Relaxed structures: Ga2BP2As

In Ga2BP2As, a fraction x of the As atoms was replaced by Sb. Every composition used one cell of 12 atoms with 2 of these sites, and the atoms and the lattice relaxed.

Ga4B2P4SbAs (C222), relaxed in PBEsol (VASP):
{"group": "C222", "cell": {"a": 5.22, "b": 16.28, "c": 5.22}, "sites": [["As", "2d", 0, 0, 0.5], ["B", "4k", 0.25, 0.25, 0.7566], ["Ga", "8l", 0.2399, 0.0992, 0.2613], ["P", "4g", 0, 0.1856, 0], ["P", "4h", 0, 0.3132, 0.5], ["Sb", "2b", 0, 0.5, 0]]}

Ga2BP2Sb (F222), relaxed in r2SCAN (VASP):
{"group": "F222", "cell": {"a": 5.313, "b": 5.314, "c": 16.599}, "sites": [["B", "4a", 0, 0, 0], ["Ga", "8g", 0, 0, 0.3533], ["P", "8h", 0.25, 0.25, 0.563], ["Sb", "4c", 0.25, 0.25, 0.25]]}

Ga2BP2Sb (started in F222), relaxed in PBEsol (VASP):
{"group": "I-4m2", "cell": {"a": 3.734, "c": 16.563}, "sites": [["B", "2a", 0, 0, 0], ["Ga", "4e", 0, 0, 0.3548], ["P", "4f", 0, 0.5, 0.0614], ["Sb", "2d", 0, 0.5, 0.75]]}
